Tetragonal V3Nb from first principles

This crystal was derived from V3W (P4/mmm) by replacing W by Nb.

How was it computed?
Our DFT code relaxed the cell in PBEsol, with our DFT code's soft PAW datasets, plane waves to 420 eV, Gaussian smearing of 0.1 eV. A copy was also relaxed with the hybrid HSE06 (our DFT code).

Computing times, on virtual CPUs of a shared AMD EPYC server
Method | k-points | One run
PBEsol (our DFT code) | 9×9×13 | 22 s on 1 CPU
r2SCAN (our DFT code) | 9×9×13 | 26 s on 1 CPU
HSE06 (our DFT code) | 7×7×11 | 43 s on 2 CPUs
HISS+SOC (our DFT code) | 7×7×11 | 3.4 min on 8 CPUs
PBEsol+DMFT (w2dynamics) | 20×14×14 | not given
One run is the wall time to compute the 4-atom cell from scratch, at fixed geometry with those k-points, plus any analysis of its bands, orbitals and charges, which differs between methods. DMFT's k-points and times are for primitive cells, which can have fewer atoms, and one run covers its bands and all the iterations of its loop.

PBEsol: This metal's shear constants change too much with the k-mesh or smearing to give. The plasma energy is the unscreened one, from the bands' slopes on the Fermi surface, which was sampled on a fine grid of its own, and not on the k-mesh. It is not the plasmon's energy, which is shifted by transitions between bands. Among metals that have been measured, Drude fits to optical data mostly come within 10% of such values for simple and noble metals. They are up to about 40% lower for transition metals and their compounds, and lower still for strongly correlated ones. The mean over directions is a root mean square. The product ρλ of resistivity and mean free path follows from the Fermi surface alone, which was sampled on a fine grid of its own, and not on the k-mesh. It assumes one mean free path λ for all electrons, and gives neither ρ nor λ by itself. The smaller it is, the less resistivity a thin film's or wire's surfaces add. As a guide to real films it is rough: among metals that have been measured, fits to resistivity against thickness match it for some, and are larger for most, at times tenfold. The mean over directions is a harmonic one. HSE06 tends to make a metal's bands too wide and its moments too large, so a GGA is often nearer to measurement.

Where are the atoms?
data_V3Nb
_symmetry_space_group_name_H-M 'P4/mmm'
_symmetry_Int_Tables_number 123
_cell_length_a 4.3
_cell_length_b 4.3
_cell_length_c 3.061
_cell_angle_alpha 90
_cell_angle_beta 90
_cell_angle_gamma 90
loop_
_atom_site_label
_atom_site_fract_x
_atom_site_fract_y
_atom_site_fract_z
V1 0 0 0
V2 0 0.5 0.5
Nb1 0.5 0.5 0

What does the calculation predict?
Property | PBEsol | HSE06
Formation energy (eV/atom) | 0.060 | 0.079
Volume per atom (Å³) | 14.15 | 14.30
Drude plasma energy (mean over directions), in eV | 7.55 | n/a
Resistivity times mean free path, ρλ (mean over directions), in 10⁻¹⁶ Ω m² | 3.86 | n/a

It has no band gap in PBEsol, and the states at the Fermi level are mainly V d. It has none in HSE06 or HISS+SOC either. SCAN+rVV10 in the program VASP has no result, as its relaxation didn't settle in 14 steps. Dynamical mean-field theory (PBEsol+DMFT in w2dynamics; U = 3 eV and J = 0.48 eV on Nb d; U = 4.9 eV and J = 0.64 eV on V d) describes the paramagnet at 600 K. Such results depend on U and J. The paramagnet is a Fermi liquid. It has a mass enhancement of 1.4 and no large unscreened d moment.

What is known of its stability?
At 0 K, PBEsol finds no imaginary vibration in a supercell of 144 atoms, though r2SCAN in our DFT code finds an imaginary vibration in a supercell of 720 atoms, which may only come from too few k-points. In PBEsol it is unstable against its elements.